Relaxed structures: LaSb

In LaSb, every La atom was replaced by Sc or Y. Each began in the structure of LaSb, and the atoms and the lattice relaxed within its symmetry.

LaSb (Pm-3m), unstable to distortion according to a learned potential, relaxed in MS-PBEl (VASP):
{"group": "Pm-3m", "cell": {"a": 3.948}, "sites": [["La", "1a", 0, 0, 0], ["Sb", "1b", 0.5, 0.5, 0.5]]}

LaSb (Pm-3m), unstable to distortion according to a learned potential, relaxed in LAK (VASP):
{"group": "Pm-3m", "cell": {"a": 4.028}, "sites": [["La", "1a", 0, 0, 0], ["Sb", "1b", 0.5, 0.5, 0.5]]}

LaSb (Pm-3m), unstable to distortion according to a learned potential, relaxed in HSE06 (VASP):
{"group": "Pm-3m", "cell": {"a": 3.954}, "sites": [["La", "1a", 0, 0, 0], ["Sb", "1b", 0.5, 0.5, 0.5]]}

LaSb (Pm-3m), unstable to distortion according to a learned potential, relaxed in HSEsol (VASP):
{"group": "Pm-3m", "cell": {"a": 3.917}, "sites": [["La", "1a", 0, 0, 0], ["Sb", "1b", 0.5, 0.5, 0.5]]}

LaSb (Pm-3m), unstable to distortion according to a learned potential, relaxed in vdW-DF-cx (SIESTA):
{"group": "Pm-3m", "cell": {"a": 3.936}, "sites": [["La", "1a", 0, 0, 0], ["Sb", "1b", 0.5, 0.5, 0.5]]}

ScSb (Pm-3m), unstable to distortion according to a learned potential, relaxed in r2SCAN (VASP):
{"group": "Pm-3m", "cell": {"a": 3.624}, "sites": [["Sb", "1b", 0.5, 0.5, 0.5], ["Sc", "1a", 0, 0, 0]]}

ScSb (Pm-3m), unstable to distortion according to a learned potential, relaxed in PBEsol (VASP):
{"group": "Pm-3m", "cell": {"a": 3.575}, "sites": [["Sb", "1b", 0.5, 0.5, 0.5], ["Sc", "1a", 0, 0, 0]]}

ScSb (Pm-3m), unstable to distortion according to a learned potential, relaxed in MS-PBEl (VASP):
{"group": "Pm-3m", "cell": {"a": 3.622}, "sites": [["Sb", "1b", 0.5, 0.5, 0.5], ["Sc", "1a", 0, 0, 0]]}

ScSb (Pm-3m), unstable to distortion according to a learned potential, relaxed in LAK (VASP):
{"group": "Pm-3m", "cell": {"a": 3.657}, "sites": [["Sb", "1b", 0.5, 0.5, 0.5], ["Sc", "1a", 0, 0, 0]]}

ScSb (Pm-3m), unstable to distortion according to a learned potential, relaxed in HSE06 (VASP):
{"group": "Pm-3m", "cell": {"a": 3.615}, "sites": [["Sb", "1b", 0.5, 0.5, 0.5], ["Sc", "1a", 0, 0, 0]]}

ScSb (Pm-3m), unstable to distortion according to a learned potential, relaxed in HSEsol (VASP):
{"group": "Pm-3m", "cell": {"a": 3.582}, "sites": [["Sb", "1b", 0.5, 0.5, 0.5], ["Sc", "1a", 0, 0, 0]]}

ScSb (Pm-3m), unstable to distortion according to a learned potential, relaxed in vdW-DF-cx (SIESTA):
{"group": "Pm-3m", "cell": {"a": 3.602}, "sites": [["Sb", "1b", 0.5, 0.5, 0.5], ["Sc", "1a", 0, 0, 0]]}

YSb (Pm-3m), unstable to distortion according to a learned potential, relaxed in r2SCAN (VASP):
{"group": "Pm-3m", "cell": {"a": 3.803}, "sites": [["Sb", "1b", 0.5, 0.5, 0.5], ["Y", "1a", 0, 0, 0]]}

YSb (Pm-3m), unstable to distortion according to a learned potential, relaxed in PBEsol (VASP):
{"group": "Pm-3m", "cell": {"a": 3.747}, "sites": [["Sb", "1b", 0.5, 0.5, 0.5], ["Y", "1a", 0, 0, 0]]}

YSb (Pm-3m), unstable to distortion according to a learned potential, relaxed in MS-PBEl (VASP):
{"group": "Pm-3m", "cell": {"a": 3.796}, "sites": [["Sb", "1b", 0.5, 0.5, 0.5], ["Y", "1a", 0, 0, 0]]}

YSb (Pm-3m), unstable to distortion according to a learned potential, relaxed in LAK (VASP):
{"group": "Pm-3m", "cell": {"a": 3.841}, "sites": [["Sb", "1b", 0.5, 0.5, 0.5], ["Y", "1a", 0, 0, 0]]}

YSb (Pm-3m), unstable to distortion according to a learned potential, relaxed in HSE06 (VASP):
{"group": "Pm-3m", "cell": {"a": 3.793}, "sites": [["Sb", "1b", 0.5, 0.5, 0.5], ["Y", "1a", 0, 0, 0]]}

YSb (Pm-3m), unstable to distortion according to a learned potential, relaxed in HSEsol (VASP):
{"group": "Pm-3m", "cell": {"a": 3.756}, "sites": [["Sb", "1b", 0.5, 0.5, 0.5], ["Y", "1a", 0, 0, 0]]}

YSb (Pm-3m), unstable to distortion according to a learned potential, relaxed in vdW-DF-cx (SIESTA):
{"group": "Pm-3m", "cell": {"a": 3.774}, "sites": [["Sb", "1b", 0.5, 0.5, 0.5], ["Y", "1a", 0, 0, 0]]}

YSb (Pm-3m), held on the lattice of LaSb, relaxed in r2SCAN (VASP):
{"group": "Pm-3m", "cell": {"a": 3.972}, "sites": [["Sb", "1b", 0.5, 0.5, 0.5], ["Y", "1a", 0, 0, 0]]}

YSb (Pm-3m), held on the lattice of LaSb, relaxed in PBEsol (VASP):
{"group": "Pm-3m", "cell": {"a": 3.903}, "sites": [["Sb", "1b", 0.5, 0.5, 0.5], ["Y", "1a", 0, 0, 0]]}

YSb (Pm-3m), held on the lattice of LaSb, relaxed in MS-PBEl (VASP):
{"group": "Pm-3m", "cell": {"a": 3.948}, "sites": [["Sb", "1b", 0.5, 0.5, 0.5], ["Y", "1a", 0, 0, 0]]}

YSb (Pm-3m), held on the lattice of LaSb, relaxed in LAK (VASP):
{"group": "Pm-3m", "cell": {"a": 4.028}, "sites": [["Sb", "1b", 0.5, 0.5, 0.5], ["Y", "1a", 0, 0, 0]]}

YSb (Pm-3m), held on the lattice of LaSb, relaxed in HSE06 (VASP):
{"group": "Pm-3m", "cell": {"a": 3.955}, "sites": [["Sb", "1b", 0.5, 0.5, 0.5], ["Y", "1a", 0, 0, 0]]}

YSb (Pm-3m), held on the lattice of LaSb, relaxed in HSEsol (VASP):
{"group": "Pm-3m", "cell": {"a": 3.917}, "sites": [["Sb", "1b", 0.5, 0.5, 0.5], ["Y", "1a", 0, 0, 0]]}

YSb (Pm-3m), held on the lattice of LaSb, relaxed in vdW-DF-cx (SIESTA):
{"group": "Pm-3m", "cell": {"a": 3.936}, "sites": [["Sb", "1b", 0.5, 0.5, 0.5], ["Y", "1a", 0, 0, 0]]}
